Relaxed structures: AuNiBi

One point defect at a time was put into AuNiBi: Bi vacancy; Au-on-Bi antisite. The perfect cell has 24 atoms. Its lattice was held, and the atoms relaxed.

AuNiBi (F-43m), relaxed in OFR2 (VASP):
{"group": "F-43m", "cell": {"a": 6.155}, "sites": [["Au", "4d", 0.25, 0.25, 0.75], ["Bi", "4c", 0.25, 0.25, 0.25], ["Ni", "4a", 0, 0, 0]]}

AuNiBi (F-43m), relaxed in LDA (SIESTA):
{"group": "F-43m", "cell": {"a": 6.077}, "sites": [["Au", "4d", 0.25, 0.25, 0.75], ["Bi", "4c", 0.25, 0.25, 0.25], ["Ni", "4a", 0, 0, 0]]}

A neutral Bi vacancy in AuNiBi (F-43m), 24-atom cell, relaxed in r2SCAN (VASP):
{"group": "F-43m", "cell": {"a": 12.392}, "sites": [["Au", "4c", 0.25, 0.25, 0.25], ["Au", "4d", 0.25, 0.25, 0.75], ["Au", "24f", 0, 0, 0.2418], ["Bi", "4b", 0, 0, 0.5], ["Bi", "24g", 0.0012, 0.25, 0.75], ["Ni", "16e", 0.1241, 0.1241, 0.6241], ["Ni", "16e", 0.1256, 0.1256, 0.1256]]}

A neutral Bi vacancy in AuNiBi (F-43m), 24-atom cell, relaxed in PBEsol (GPAW):
{"group": "F-43m", "cell": {"a": 12.308}, "sites": [["Au", "4c", 0.25, 0.25, 0.25], ["Au", "4d", 0.25, 0.25, 0.75], ["Au", "24f", 0, 0, 0.243], ["Bi", "4b", 0, 0, 0.5], ["Bi", "24g", 0.0011, 0.25, 0.75], ["Ni", "16e", 0.1241, 0.1241, 0.6241], ["Ni", "16e", 0.1253, 0.1253, 0.1253]]}

A neutral Bi vacancy in AuNiBi (F-43m), 24-atom cell, relaxed in OFR2 (VASP):
{"group": "F-43m", "cell": {"a": 12.309}, "sites": [["Au", "4c", 0.25, 0.25, 0.25], ["Au", "4d", 0.25, 0.25, 0.75], ["Au", "24f", 0, 0, 0.2418], ["Bi", "4b", 0, 0, 0.5], ["Bi", "24g", 0.0012, 0.25, 0.75], ["Ni", "16e", 0.124, 0.124, 0.624], ["Ni", "16e", 0.1255, 0.1255, 0.1255]]}

A neutral Bi vacancy in AuNiBi (F-43m), 24-atom cell, relaxed in LDA (SIESTA):
{"group": "F-43m", "cell": {"a": 12.153}, "sites": [["Au", "4c", 0.25, 0.25, 0.25], ["Au", "4d", 0.25, 0.25, 0.75], ["Au", "24f", 0, 0, 0.2393], ["Bi", "4b", 0, 0, 0.5], ["Bi", "24g", 0.0011, 0.25, 0.75], ["Ni", "16e", 0.1237, 0.1237, 0.6237], ["Ni", "16e", 0.1248, 0.1248, 0.1248]]}

A neutral Au-on-Bi antisite in AuNiBi (F-43m), 24-atom cell, relaxed in r2SCAN (VASP):
{"group": "F-43m", "cell": {"a": 12.392}, "sites": [["Au", "4a", 0, 0, 0], ["Au", "4c", 0.25, 0.25, 0.25], ["Au", "4d", 0.25, 0.25, 0.75], ["Au", "24f", 0, 0, 0.2408], ["Bi", "4b", 0, 0, 0.5], ["Bi", "24g", 0.0018, 0.25, 0.75], ["Ni", "16e", 0.1231, 0.1231, 0.6231], ["Ni", "16e", 0.1254, 0.1254, 0.1254]]}

A neutral Au-on-Bi antisite in AuNiBi (F-43m), 24-atom cell, relaxed in PBEsol (GPAW):
{"group": "F-43m", "cell": {"a": 12.308}, "sites": [["Au", "4a", 0, 0, 0], ["Au", "4c", 0.25, 0.25, 0.25], ["Au", "4d", 0.25, 0.25, 0.75], ["Au", "24f", 0, 0, 0.2411], ["Bi", "4b", 0, 0, 0.5], ["Bi", "24g", 0.0019, 0.25, 0.75], ["Ni", "16e", 0.123, 0.123, 0.623], ["Ni", "16e", 0.1258, 0.1258, 0.1258]]}

A neutral Au-on-Bi antisite in AuNiBi (F-43m), 24-atom cell, relaxed in OFR2 (VASP):
{"group": "F-43m", "cell": {"a": 12.309}, "sites": [["Au", "4a", 0, 0, 0], ["Au", "4c", 0.25, 0.25, 0.25], ["Au", "4d", 0.25, 0.25, 0.75], ["Au", "24f", 0, 0, 0.2405], ["Bi", "4b", 0, 0, 0.5], ["Bi", "24g", 0.0018, 0.25, 0.75], ["Ni", "16e", 0.123, 0.123, 0.623], ["Ni", "16e", 0.1255, 0.1255, 0.1255]]}

A neutral Au-on-Bi antisite in AuNiBi (F-43m), 24-atom cell, relaxed in LDA (SIESTA):
{"group": "F-43m", "cell": {"a": 12.153}, "sites": [["Au", "4a", 0, 0, 0], ["Au", "4c", 0.25, 0.25, 0.25], ["Au", "4d", 0.25, 0.25, 0.75], ["Au", "24f", 0, 0, 0.2397], ["Bi", "4b", 0, 0, 0.5], ["Bi", "24g", 0.0018, 0.25, 0.75], ["Ni", "16e", 0.1228, 0.1228, 0.6228], ["Ni", "16e", 0.1254, 0.1254, 0.1254]]}
